Relaxed structures from a DFT study of Cu on Zn's site in ZnO (P63mc)

They can include metastable forms and reference structures, such as a clean host or a free molecule. Learned potentials proposed many of the starting structures, and made any amorphous part.

A periodic cell (CuO36Zn35, charge -1), relaxed in r2SCAN:
72
Lattice="9.7064 0 0 4.8532 8.406 0 0 0 10.4233" pbc="T T T"
Zn 4.854 4.675 0.002
Cu 9.877 1.892 0.061
O 3.235 1.863 1.979
O 6.454 1.867 1.977
O 4.845 4.665 1.982
O 8.077 4.668 1.975
O 11.321 4.67 1.98
O 6.465 7.461 1.977
O 9.703 7.469 1.974
O 12.931 7.459 1.979
O 9.687 1.852 2.08
Zn 1.607 0.93 2.589
Zn 4.845 0.926 2.603
Zn 8.069 0.923 2.595
Zn 3.223 3.728 2.601
Zn 6.464 3.728 2.603
Zn 9.698 3.722 2.58
Zn 4.841 6.536 2.603
Zn 8.085 6.532 2.592
Zn 11.314 6.532 2.603
O 1.638 0.932 4.579
O 4.862 0.933 4.58
O 8.081 0.927 4.584
O 3.244 3.741 4.579
O 6.476 3.739 4.581
O 9.714 3.751 4.574
O 4.857 6.539 4.58
O 8.099 6.543 4.571
O 11.329 6.542 4.582
Zn 3.247 1.872 5.205
Zn 6.48 1.871 5.215
Zn 9.712 1.871 5.168
Zn 4.862 4.674 5.213
Zn 8.1 4.676 5.204
Zn 11.33 4.673 5.21
Zn 6.481 7.475 5.202
Zn 9.714 7.474 5.218
Zn 12.947 7.476 5.22
O 9.711 1.869 7.142
O 3.247 1.871 7.175
O 6.471 1.871 7.185
O 4.851 4.671 7.187
O 8.081 4.672 7.174
O 11.326 4.672 7.181
O 6.472 7.46 7.171
O 9.708 7.471 7.193
O 12.943 7.474 7.19
Zn 1.608 0.935 7.798
Zn 4.856 0.936 7.833
Zn 8.107 0.948 7.842
Zn 3.229 3.732 7.82
Zn 6.47 3.734 7.822
Zn 9.698 3.719 7.82
Zn 4.853 6.542 7.824
Zn 8.085 6.532 7.831
Zn 11.328 6.535 7.836
O 1.713 0.881 9.735
O 4.873 0.945 9.802
O 8.088 0.945 9.783
O 3.245 3.741 9.792
O 6.465 3.747 9.795
O 9.708 3.801 9.755
O 4.856 6.534 9.796
O 8.098 6.537 9.8
O 11.347 6.544 9.806
Zn 3.238 1.87 10.418
Zn 6.515 1.873 10.415
Zn 8.103 4.655 10.414
Zn 11.318 4.658 10.418
Zn 6.473 7.478 10.418
Zn 9.721 7.477 10.412
Zn 12.965 7.523 10.418

A periodic cell (CuO36Zn35, charge +1, atomic moments summing to 1.9 μB), relaxed in r2SCAN:
72
Lattice="9.7064 0 0 4.8532 8.406 0 0 0 10.4233" pbc="T T T"
Zn 8.072 4.682 0.015
Zn 11.34 4.682 0.009
Zn 9.712 7.473 0.002
O 9.697 1.9 1.909
O 3.229 1.865 1.965
O 6.477 1.871 1.965
O 4.848 4.665 1.971
O 8.082 4.679 1.982
O 11.327 4.678 1.974
O 6.465 7.479 1.966
O 9.711 7.475 1.975
O 12.95 7.486 1.967
Zn 1.614 0.933 2.589
Zn 4.854 0.936 2.606
Zn 8.081 0.939 2.607
Zn 3.232 3.733 2.613
Zn 6.463 3.737 2.614
Zn 9.703 3.769 2.61
Zn 4.851 6.53 2.607
Zn 11.329 6.549 2.615
Zn 8.088 6.551 2.613
O 1.616 0.942 4.556
O 4.862 0.942 4.581
O 8.106 0.944 4.572
O 3.237 3.737 4.587
O 6.482 3.737 4.588
O 9.715 3.74 4.574
O 4.863 6.541 4.58
O 8.098 6.542 4.586
O 11.339 6.542 4.589
Zn 3.241 1.869 5.205
Zn 6.482 1.872 5.213
Zn 9.719 1.88 5.214
Zn 4.861 4.672 5.205
Zn 8.098 4.676 5.216
Zn 11.332 4.676 5.219
Zn 6.481 7.477 5.202
Zn 9.719 7.479 5.206
Zn 12.957 7.479 5.209
O 3.235 1.858 7.188
O 6.489 1.855 7.199
O 9.718 1.868 7.194
O 4.85 4.659 7.185
O 8.095 4.659 7.199
O 11.315 4.663 7.205
O 6.471 7.463 7.181
O 9.71 7.469 7.187
O 12.948 7.476 7.194
Zn 1.627 0.917 7.797
Zn 4.858 0.929 7.807
Zn 8.107 0.932 7.811
Zn 3.235 3.729 7.81
Zn 6.466 3.732 7.81
Zn 9.703 3.73 7.823
Zn 4.856 6.525 7.807
Zn 8.092 6.534 7.807
Zn 11.325 6.538 7.808
O 1.614 0.905 9.786
O 4.872 0.938 9.792
O 8.157 0.966 9.818
O 3.223 3.721 9.791
O 6.477 3.734 9.79
O 9.697 3.715 9.831
O 4.854 6.526 9.788
O 8.103 6.533 9.788
O 11.338 6.544 9.794
Zn 3.244 1.858 10.42
Zn 6.484 1.879 10.42
Cu 9.757 1.88 10.411
Zn 4.848 4.656 10.421
Zn 6.476 7.437 10.419
Zn 12.96 7.469 10.422

A periodic cell (CuO36Zn35, charge -3), relaxed in r2SCAN:
72
Lattice="9.7064 0 0 4.8532 8.406 0 0 0 10.4233" pbc="T T T"
Zn 3.208 1.867 0
Zn 6.509 1.868 0.004
Zn 4.864 4.67 0.015
Zn 8.106 4.65 0.003
Zn 11.327 4.66 0.003
Zn 6.464 7.511 0.001
Zn 12.965 7.487 0.008
Cu 9.636 1.989 0.095
O 3.256 1.866 1.985
O 6.472 1.863 1.988
O 4.863 4.665 1.993
O 8.096 4.671 1.987
O 11.336 4.67 1.986
O 6.482 7.455 1.986
O 9.713 7.47 1.977
O 12.947 7.455 1.99
O 9.723 1.842 2.131
Zn 1.642 0.919 2.604
Zn 4.86 0.926 2.613
Zn 8.091 0.923 2.603
Zn 3.239 3.728 2.611
Zn 6.484 3.727 2.61
Zn 9.714 3.719 2.592
Zn 4.862 6.535 2.616
Zn 8.099 6.533 2.61
Zn 11.323 6.533 2.61
O 1.642 0.923 4.595
O 4.856 0.928 4.591
O 8.078 0.924 4.596
O 3.245 3.733 4.588
O 6.473 3.734 4.587
O 9.713 3.751 4.587
O 4.86 6.535 4.593
O 8.097 6.543 4.588
O 11.322 6.542 4.587
Zn 3.243 1.867 5.229
Zn 6.474 1.866 5.219
Zn 9.716 1.867 5.171
Zn 4.86 4.67 5.224
Zn 8.095 4.673 5.207
Zn 11.333 4.673 5.208
Zn 6.48 7.472 5.229
Zn 9.712 7.473 5.239
Zn 12.945 7.47 5.218
O 9.71 1.867 7.144
O 3.242 1.869 7.198
O 6.476 1.867 7.189
O 4.861 4.667 7.198
O 8.084 4.677 7.177
O 11.344 4.676 7.176
O 6.475 7.47 7.198
O 9.713 7.472 7.212
O 12.95 7.463 7.188
Zn 1.599 0.945 7.846
Zn 4.859 0.939 7.842
Zn 8.112 0.937 7.834
Zn 3.237 3.733 7.831
Zn 6.481 3.73 7.827
Zn 9.713 3.724 7.795
Zn 4.858 6.537 7.833
Zn 8.088 6.534 7.841
Zn 11.334 6.534 7.84
O 9.72 3.858 9.721
O 1.652 0.921 9.78
O 4.857 0.946 9.813
O 8.034 0.885 9.763
O 3.252 3.742 9.802
O 6.469 3.739 9.797
O 4.863 6.526 9.803
O 8.082 6.54 9.811
O 11.338 6.541 9.809
Zn 9.711 7.474 10.415

A periodic cell (CuO36Zn35, atomic moments summing to 1 μB), relaxed in r2SCAN:
72
Lattice="9.7064 0 0 4.8532 8.406 0 0 0 10.4233" pbc="T T T"
Cu 9.715 1.889 0.021
Zn 4.856 4.663 -0.001
Zn 8.086 4.672 0.01
Zn 11.345 4.676 0.008
O 9.718 1.909 1.946
O 3.239 1.867 1.975
O 6.475 1.871 1.966
O 4.848 4.665 1.977
O 8.079 4.676 1.985
O 11.331 4.68 1.983
O 6.466 7.473 1.974
O 9.707 7.471 1.974
O 12.948 7.481 1.967
Zn 1.618 0.937 2.587
Zn 4.858 0.933 2.599
Zn 8.096 0.945 2.582
Zn 3.231 3.73 2.608
Zn 6.462 3.732 2.607
Zn 9.706 3.766 2.609
Zn 4.848 6.531 2.602
Zn 8.087 6.544 2.607
Zn 11.328 6.548 2.606
O 1.624 0.939 4.566
O 4.864 0.938 4.577
O 8.11 0.945 4.561
O 3.238 3.738 4.585
O 6.48 3.74 4.583
O 9.713 3.744 4.582
O 4.863 6.54 4.578
O 8.098 6.541 4.583
O 11.335 6.542 4.582
Zn 3.246 1.869 5.207
Zn 6.485 1.87 5.203
Zn 9.724 1.88 5.213
Zn 4.86 4.672 5.208
Zn 8.097 4.676 5.218
Zn 11.332 4.676 5.218
Zn 6.481 7.477 5.206
Zn 9.717 7.477 5.208
Zn 12.955 7.481 5.2
O 3.239 1.863 7.183
O 6.478 1.863 7.179
O 9.712 1.866 7.19
O 4.853 4.663 7.185
O 8.098 4.663 7.197
O 11.316 4.663 7.198
O 6.473 7.463 7.18
O 9.709 7.47 7.185
O 12.946 7.462 7.175
Zn 1.622 0.923 7.819
Zn 4.857 0.931 7.819
Zn 8.091 0.921 7.811
Zn 3.233 3.728 7.819
Zn 6.469 3.729 7.816
Zn 9.705 3.722 7.847
Zn 4.854 6.53 7.815
Zn 8.09 6.536 7.821
Zn 11.325 6.537 7.817
O 1.643 0.913 9.789
O 4.864 0.938 9.792
O 8.085 0.916 9.777
O 3.24 3.731 9.793
O 6.476 3.739 9.79
O 9.716 3.745 9.835
O 4.862 6.527 9.79
O 8.102 6.534 9.796
O 11.33 6.536 9.793
Zn 3.241 1.862 10.42
Zn 6.489 1.87 10.408
Zn 6.478 7.465 10.418
Zn 9.717 7.479 10.418
Zn 12.954 7.47 10.409

A periodic cell (CuO36Zn35, charge -1), relaxed in r2SCAN:
72
Lattice="9.7064 0 0 4.8532 8.406 0 0 0 10.4233" pbc="T T T"
O 9.701 1.849 2.026
O 3.243 1.871 1.975
O 6.454 1.869 1.977
O 4.851 4.671 1.97
O 8.081 4.669 1.97
O 11.325 4.67 1.974
O 6.471 7.459 1.971
O 9.702 7.472 1.968
O 12.931 7.458 1.974
Zn 1.607 0.934 2.57
Zn 4.844 0.926 2.603
Zn 8.088 0.933 2.574
Zn 3.23 3.735 2.598
Zn 6.468 3.734 2.596
Zn 9.702 3.706 2.56
Zn 4.847 6.54 2.597
Zn 8.087 6.532 2.59
Zn 11.311 6.531 2.596
O 1.634 0.932 4.562
O 4.857 0.934 4.579
O 8.08 0.929 4.567
O 3.243 3.742 4.575
O 6.475 3.744 4.574
O 9.712 3.748 4.557
O 4.857 6.54 4.575
O 8.095 6.543 4.568
O 11.324 6.54 4.575
Zn 3.238 1.871 5.201
Zn 6.479 1.873 5.2
Zn 9.712 1.871 5.164
Zn 4.86 4.675 5.206
Zn 8.103 4.676 5.197
Zn 11.325 4.671 5.203
Zn 6.48 7.479 5.198
Zn 9.71 7.474 5.21
Zn 12.943 7.476 5.203
O 9.702 1.866 7.135
O 3.236 1.873 7.171
O 6.461 1.873 7.171
O 4.849 4.673 7.181
O 8.08 4.671 7.168
O 11.322 4.669 7.174
O 6.467 7.472 7.17
O 9.7 7.469 7.184
O 12.935 7.469 7.175
Zn 1.602 0.942 7.816
Zn 4.846 0.934 7.819
Zn 8.09 0.941 7.815
Zn 3.227 3.734 7.814
Zn 6.468 3.734 7.811
Zn 9.696 3.721 7.818
Zn 4.848 6.544 7.81
Zn 8.076 6.532 7.822
Zn 11.318 6.531 7.825
O 1.713 0.909 9.759
O 4.858 0.939 9.789
O 8.008 0.904 9.76
O 6.47 3.747 9.786
O 3.252 3.752 9.788
O 9.713 3.79 9.759
O 4.859 6.546 9.784
O 8.092 6.537 9.791
O 11.332 6.534 9.795
Cu 9.724 1.801 10.346
Zn 3.248 1.883 10.418
Zn 6.476 1.879 10.42
Zn 4.865 4.687 10.414
Zn 8.11 4.657 10.411
Zn 11.317 4.653 10.415
Zn 6.478 7.49 10.414
Zn 9.714 7.475 10.406
Zn 12.951 7.488 10.417

A periodic cell (CuO36Zn35, charge -1), relaxed in r2SCAN:
72
Lattice="9.7064 0 0 4.8532 8.406 0 0 0 10.4233" pbc="T T T"
Zn 4.853 4.687 0.008
Cu 9.506 1.711 0.162
O 3.259 1.893 1.977
O 6.475 1.89 1.978
O 4.857 4.694 1.988
O 8.088 4.695 1.983
O 11.339 4.703 1.981
O 6.481 7.481 1.984
O 9.709 7.491 1.978
O 12.944 7.494 1.979
O 9.759 1.907 2.116
Zn 1.652 0.94 2.605
Zn 4.861 0.95 2.602
Zn 8.115 0.969 2.573
Zn 3.233 3.755 2.608
Zn 6.476 3.758 2.605
Zn 9.715 3.774 2.599
Zn 4.856 6.566 2.605
Zn 8.094 6.554 2.611
Zn 11.326 6.563 2.604
O 1.652 0.94 4.591
O 4.863 0.946 4.582
O 8.095 0.949 4.569
O 3.245 3.754 4.589
O 6.482 3.759 4.583
O 9.719 3.773 4.588
O 4.87 6.556 4.583
O 8.101 6.555 4.59
O 11.33 6.555 4.584
Zn 3.254 1.886 5.23
Zn 6.486 1.886 5.197
Zn 9.731 1.89 5.168
Zn 4.865 4.69 5.214
Zn 8.106 4.688 5.228
Zn 11.335 4.69 5.233
Zn 6.488 7.491 5.231
Zn 9.719 7.489 5.228
Zn 12.955 7.49 5.198
O 9.698 1.879 7.138
O 3.229 1.879 7.197
O 6.446 1.887 7.165
O 4.846 4.683 7.189
O 8.083 4.677 7.196
O 11.315 4.675 7.201
O 6.466 7.485 7.2
O 9.703 7.481 7.202
O 12.933 7.466 7.167
Zn 4.845 0.946 7.836
Zn 8.084 0.949 7.766
Zn 3.226 3.744 7.83
Zn 6.464 3.743 7.825
Zn 8.079 6.542 7.838
Zn 11.321 6.54 7.839
Zn 4.845 6.553 7.825
Zn 1.582 0.962 7.852
Zn 9.695 3.713 7.864
O 7.971 0.888 9.691
O 1.624 0.949 9.789
O 4.838 0.951 9.807
O 9.7 3.744 9.8
O 3.244 3.758 9.8
O 6.462 3.756 9.797
O 4.855 6.545 9.795
O 8.075 6.548 9.808
O 11.324 6.536 9.809
Zn 3.194 1.882 10.413
Zn 6.475 1.887 10.417
Zn 11.294 4.643 10.416
Zn 8.113 4.657 10.418
Zn 6.458 7.526 10.42
Zn 9.704 7.48 10.415
Zn 12.95 7.496 10.416

A periodic cell (CuO70Zn69, charge -1), relaxed in r2SCAN:
140
Lattice="9.7064 5.604 -5.2116 3.2355 11.208 5.2116 11.3242 -2.802 5.2116" pbc="T T T"
O 8.083 4.661 -3.228
O 11.33 4.661 -3.232
O 9.693 7.468 -3.117
Zn 6.47 3.733 -2.606
Zn 9.707 3.742 -2.608
Zn 8.078 6.534 -2.607
Zn 11.316 6.535 -2.612
O 1.7 0.879 -0.675
O 6.474 3.733 -0.626
O 9.711 3.736 -0.627
O 12.945 3.735 -0.629
O 16.179 3.745 -0.628
O 8.075 6.529 -0.61
O 11.33 6.53 -0.616
O 14.557 6.536 -0.635
O 12.934 9.339 -0.639
O 9.702 9.35 -0.617
O 11.319 12.145 -0.636
Zn 3.225 1.868 -0.003
Zn 6.478 1.865 -0.003
Zn 9.713 1.867 -0.003
Zn 12.95 1.868 0.001
Zn 4.857 4.673 -0.005
Zn 8.092 4.666 0.007
Zn 11.33 4.668 0.007
Zn 14.567 4.669 -0.003
Zn 17.835 4.664 -0.004
Zn 6.47 7.476 0.007
Zn 9.703 7.472 -0.02
Zn 12.94 7.471 -0.01
Zn 16.176 7.467 -0.008
Zn 8.089 10.28 0.007
Zn 11.318 10.279 -0.011
Zn 14.551 10.27 -0.016
Zn 12.935 13.079 -0.01
O 4.858 -0.943 1.974
O 3.239 1.861 1.981
O 6.474 1.864 1.977
O 9.701 1.865 1.965
O 12.942 1.865 1.97
O 16.177 1.869 1.98
O 1.613 4.68 1.981
O 4.85 4.669 1.976
O 8.087 4.664 1.985
O 11.321 4.665 1.984
O 14.552 4.669 1.976
O 17.783 4.672 1.982
O 6.466 7.471 1.984
O 9.707 7.471 1.969
O 12.943 7.472 1.971
O 16.177 7.472 1.973
O 19.407 7.483 1.979
O 8.083 10.274 1.985
O 11.325 10.277 1.971
O 14.56 10.275 1.966
O 17.793 10.279 1.972
O 9.702 13.072 1.976
O 12.942 13.078 1.971
O 16.181 13.071 1.972
Zn 4.854 0.925 2.595
Zn 8.092 0.925 2.608
Zn 11.319 0.918 2.615
Zn 14.557 0.934 2.607
Zn 3.224 3.731 2.588
Zn 6.466 3.731 2.6
Zn 9.704 3.722 2.611
Zn 12.938 3.726 2.612
Zn 16.173 3.738 2.604
Zn 4.845 6.538 2.599
Zn 8.088 6.536 2.599
Zn 11.325 6.537 2.602
Zn 14.56 6.537 2.6
Zn 17.801 6.537 2.604
Zn 21.024 6.536 2.598
Zn 6.46 9.343 2.611
Zn 9.708 9.34 2.601
Zn 12.941 9.34 2.594
Zn 16.18 9.341 2.596
Zn 19.411 9.345 2.604
Zn 8.08 12.144 2.611
Zn 11.323 12.144 2.6
Zn 14.561 12.145 2.595
Zn 17.8 12.144 2.607
Zn 16.181 14.939 2.604
O 9.694 -1.871 4.576
O 8.081 0.937 4.582
O 14.568 0.94 4.584
O 11.318 0.99 4.553
O 6.464 3.734 4.58
O 9.697 3.74 4.585
O 12.948 3.741 4.588
O 16.177 3.74 4.585
O 4.847 6.535 4.578
O 8.089 6.535 4.577
O 11.326 6.539 4.579
O 14.562 6.543 4.575
O 17.797 6.541 4.584
O 3.23 9.333 4.579
O 6.473 9.324 4.585
O 9.709 9.339 4.579
O 12.944 9.341 4.567
O 16.185 9.344 4.572
O 19.414 9.344 4.582
O 8.101 12.142 4.587
O 11.331 12.142 4.575
O 14.567 12.147 4.57
O 17.807 12.15 4.582
O 21.039 12.144 4.585
Zn 9.715 1.85 5.207
Zn 12.925 1.849 5.207
Zn 8.084 4.667 5.204
Zn 11.32 4.664 5.205
Zn 14.56 4.676 5.208
Zn 6.469 7.463 5.204
Zn 9.705 7.47 5.206
Zn 12.944 7.477 5.208
Zn 16.18 7.477 5.207
Zn 4.843 10.274 5.209
Zn 8.082 10.271 5.204
Zn 11.33 10.274 5.206
Zn 14.563 10.277 5.194
Zn 17.8 10.282 5.212
Zn 21.031 10.285 5.209
Zn 19.431 13.089 5.213
Zn 22.664 13.119 5.209
Cu 11.478 -0.927 5.293
O 11.318 4.683 7.186
O 14.556 4.676 7.187
O 9.707 7.474 7.185
O 12.944 7.484 7.178
O 16.173 7.465 7.175
O 11.331 10.274 7.176
O 14.562 10.275 7.157
O 17.796 10.278 7.18
Zn 12.933 3.744 7.805
Zn 14.552 6.548 7.815
Zn 11.332 6.553 7.82
Zn 9.721 9.341 7.819
Zn 16.164 9.342 7.811
Zn 12.961 9.357 7.852

A periodic cell (CuO70Zn69, charge +1, atomic moments summing to 1.9 μB), relaxed in r2SCAN:
140
Lattice="9.7064 5.604 -5.2116 3.2355 11.208 5.2116 11.3242 -2.802 5.2116" pbc="T T T"
O 9.679 7.498 -3.3
O 8.101 4.683 -3.24
O 11.316 4.682 -3.24
Zn 6.477 3.741 -2.612
Zn 9.71 3.729 -2.596
Zn 8.068 6.544 -2.604
Zn 11.309 6.541 -2.617
O 1.614 0.913 -0.651
O 11.309 6.544 -0.654
O 6.474 3.739 -0.636
O 9.712 3.735 -0.62
O 12.946 3.737 -0.623
O 16.203 3.743 -0.636
O 8.096 6.543 -0.641
O 14.552 6.532 -0.643
O 9.707 9.337 -0.64
O 12.939 9.336 -0.642
O 11.324 12.143 -0.637
Zn 3.238 1.861 -0.013
Zn 6.475 1.87 -0.009
Zn 9.71 1.866 0.009
Zn 12.945 1.871 0.012
Zn 4.856 4.668 -0.009
Zn 8.092 4.672 0
Zn 11.329 4.677 0.002
Zn 14.571 4.667 -0.008
Zn 17.805 4.684 -0.007
Zn 6.47 7.471 0.001
Zn 9.706 7.478 0.017
Zn 12.939 7.471 -0.012
Zn 16.165 7.469 -0.013
Zn 8.093 10.281 0.004
Zn 11.329 10.276 -0.004
Zn 14.559 10.266 -0.008
Zn 12.948 13.061 -0.002
O 4.847 -0.937 1.974
O 3.212 1.863 1.959
O 6.463 1.864 1.969
O 9.714 1.861 1.994
O 12.932 1.862 2
O 16.182 1.871 1.971
O 1.606 4.662 1.967
O 4.846 4.662 1.966
O 8.088 4.668 1.973
O 11.324 4.674 1.977
O 14.56 4.668 1.972
O 17.795 4.68 1.968
O 6.47 7.465 1.973
O 9.705 7.471 1.984
O 12.939 7.471 1.965
O 16.172 7.474 1.969
O 19.402 7.484 1.98
O 8.091 10.272 1.979
O 11.325 10.275 1.972
O 14.559 10.275 1.974
O 17.79 10.282 1.976
O 9.713 13.083 1.974
O 12.944 13.078 1.977
O 16.17 13.083 1.978
Zn 4.841 0.932 2.589
Zn 8.079 0.935 2.596
Zn 11.32 0.923 2.609
Zn 14.57 0.939 2.602
Zn 3.232 3.733 2.595
Zn 6.467 3.734 2.594
Zn 9.704 3.738 2.601
Zn 12.944 3.742 2.603
Zn 16.178 3.739 2.6
Zn 4.851 6.53 2.596
Zn 8.084 6.534 2.608
Zn 11.328 6.542 2.61
Zn 14.557 6.539 2.599
Zn 17.783 6.549 2.612
Zn 21.014 6.564 2.609
Zn 6.473 9.332 2.601
Zn 9.712 9.342 2.609
Zn 12.943 9.339 2.602
Zn 16.176 9.342 2.605
Zn 19.404 9.358 2.611
Zn 8.101 12.142 2.602
Zn 11.328 12.141 2.605
Zn 14.561 12.14 2.611
Zn 17.785 12.149 2.607
Zn 16.172 14.945 2.609
O 9.765 -1.838 4.607
O 8.09 0.937 4.577
O 11.302 0.886 4.622
O 14.55 0.925 4.582
O 6.47 3.731 4.572
O 9.709 3.73 4.58
O 12.932 3.717 4.583
O 16.178 3.732 4.576
O 4.854 6.53 4.573
O 8.089 6.532 4.583
O 11.33 6.538 4.588
O 14.557 6.531 4.579
O 17.802 6.537 4.586
O 3.244 9.333 4.576
O 6.473 9.331 4.579
O 9.713 9.341 4.588
O 12.949 9.34 4.584
O 16.185 9.338 4.587
O 19.422 9.35 4.589
O 8.086 12.14 4.581
O 11.328 12.142 4.586
O 14.565 12.145 4.593
O 17.799 12.149 4.59
O 21.053 12.166 4.579
Cu 11.369 -0.945 5.206
Zn 9.685 1.882 5.221
Zn 12.943 1.863 5.21
Zn 8.082 4.666 5.208
Zn 11.32 4.672 5.209
Zn 14.56 4.665 5.202
Zn 6.469 7.46 5.21
Zn 9.703 7.469 5.208
Zn 12.947 7.475 5.211
Zn 16.178 7.466 5.205
Zn 4.862 10.247 5.21
Zn 8.089 10.267 5.206
Zn 11.332 10.274 5.212
Zn 14.568 10.275 5.205
Zn 17.801 10.279 5.214
Zn 21.041 10.288 5.208
Zn 19.419 13.082 5.204
Zn 22.673 13.068 5.211
O 11.322 4.672 7.187
O 14.555 4.662 7.179
O 9.702 7.471 7.189
O 12.947 7.48 7.199
O 16.178 7.463 7.184
O 11.337 10.268 7.201
O 14.57 10.273 7.192
O 17.801 10.276 7.194
Zn 12.938 3.734 7.809
Zn 11.321 6.541 7.805
Zn 14.563 6.525 7.805
Zn 9.702 9.34 7.803
Zn 12.957 9.343 7.806
Zn 16.193 9.326 7.784

A periodic cell (CuO70Zn69, atomic moments summing to 1 μB), relaxed in r2SCAN:
140
Lattice="9.7064 5.604 -5.2116 3.2355 11.208 5.2116 11.3242 -2.802 5.2116" pbc="T T T"
O 9.702 7.505 -3.275
O 8.093 4.674 -3.242
O 11.318 4.673 -3.237
Zn 6.474 3.74 -2.612
Zn 9.705 3.734 -2.604
Zn 8.084 6.544 -2.633
Zn 11.319 6.543 -2.63
O 8.103 6.546 -0.654
O 1.628 0.906 -0.63
O 6.483 3.742 -0.634
O 9.712 3.735 -0.625
O 12.939 3.737 -0.625
O 16.173 3.738 -0.636
O 11.314 6.543 -0.649
O 14.555 6.538 -0.638
O 9.707 9.342 -0.633
O 12.941 9.339 -0.634
O 11.324 12.14 -0.632
Zn 3.225 1.86 -0.014
Zn 6.479 1.873 -0.005
Zn 9.715 1.868 0.015
Zn 12.943 1.871 0.016
Zn 4.865 4.673 -0.006
Zn 8.099 4.68 -0.005
Zn 11.325 4.678 0.005
Zn 14.561 4.672 -0.004
Zn 17.807 4.662 -0.018
Zn 6.483 7.473 -0.004
Zn 9.709 7.479 0.01
Zn 12.938 7.471 -0.008
Zn 16.174 7.469 -0.008
Zn 8.091 10.278 0.01
Zn 11.329 10.276 0.001
Zn 14.562 10.269 -0.003
Zn 12.947 13.065 0.001
O 4.848 -0.936 1.972
O 3.233 1.87 1.969
O 6.473 1.866 1.973
O 9.716 1.858 1.994
O 12.937 1.864 1.995
O 16.178 1.869 1.975
O 1.621 4.677 1.982
O 4.856 4.668 1.971
O 8.089 4.669 1.971
O 11.322 4.671 1.981
O 14.56 4.671 1.974
O 17.793 4.677 1.967
O 6.472 7.469 1.972
O 9.705 7.471 1.983
O 12.94 7.473 1.971
O 16.175 7.477 1.973
O 19.4 7.486 1.984
O 8.088 10.274 1.985
O 11.327 10.275 1.978
O 14.56 10.277 1.976
O 17.787 10.282 1.976
O 9.71 13.078 1.98
O 12.944 13.076 1.98
O 16.172 13.08 1.978
Zn 4.852 0.933 2.593
Zn 8.087 0.928 2.602
Zn 11.328 0.92 2.633
Zn 14.564 0.932 2.608
Zn 3.238 3.736 2.598
Zn 6.471 3.733 2.597
Zn 9.703 3.732 2.602
Zn 12.944 3.738 2.605
Zn 16.179 3.737 2.598
Zn 4.853 6.535 2.598
Zn 8.084 6.534 2.604
Zn 11.326 6.538 2.608
Zn 14.56 6.54 2.6
Zn 17.786 6.541 2.608
Zn 21.023 6.567 2.602
Zn 6.466 9.336 2.604
Zn 9.709 9.341 2.607
Zn 12.945 9.34 2.605
Zn 16.175 9.342 2.61
Zn 19.403 9.355 2.611
Zn 8.09 12.145 2.609
Zn 11.326 12.143 2.609
Zn 14.56 12.142 2.614
Zn 17.788 12.147 2.611
Zn 16.171 14.947 2.607
O 9.698 -1.891 4.577
O 8.087 0.933 4.58
O 14.57 0.935 4.585
O 11.323 0.955 4.622
O 6.469 3.732 4.575
O 9.702 3.74 4.579
O 12.947 3.74 4.582
O 16.188 3.739 4.577
O 4.854 6.529 4.576
O 8.088 6.534 4.58
O 11.326 6.538 4.583
O 14.566 6.54 4.577
O 17.8 6.54 4.585
O 3.236 9.322 4.578
O 6.474 9.325 4.581
O 9.71 9.34 4.584
O 12.949 9.342 4.583
O 16.18 9.343 4.588
O 19.412 9.342 4.588
O 8.098 12.145 4.585
O 11.334 12.146 4.587
O 14.564 12.143 4.59
O 17.792 12.145 4.589
O 21.025 12.134 4.577
Cu 11.326 -0.906 5.241
Zn 9.691 1.877 5.218
Zn 12.957 1.873 5.215
Zn 8.082 4.668 5.208
Zn 11.323 4.668 5.208
Zn 14.569 4.674 5.205
Zn 6.468 7.462 5.21
Zn 9.704 7.47 5.209
Zn 12.948 7.473 5.207
Zn 16.182 7.474 5.215
Zn 4.85 10.261 5.202
Zn 8.085 10.273 5.204
Zn 11.33 10.276 5.208
Zn 14.565 10.277 5.224
Zn 17.796 10.279 5.224
Zn 21.033 10.274 5.214
Zn 19.416 13.081 5.208
Zn 22.652 13.067 5.195
O 11.319 4.67 7.186
O 14.562 4.668 7.182
O 9.7 7.471 7.186
O 12.941 7.467 7.182
O 16.175 7.467 7.187
O 11.325 10.27 7.185
O 14.558 10.272 7.199
O 17.791 10.271 7.198
Zn 12.942 3.746 7.813
Zn 11.32 6.54 7.81
Zn 14.557 6.534 7.813
Zn 9.704 9.34 7.808
Zn 12.941 9.332 7.82
Zn 16.172 9.331 7.827
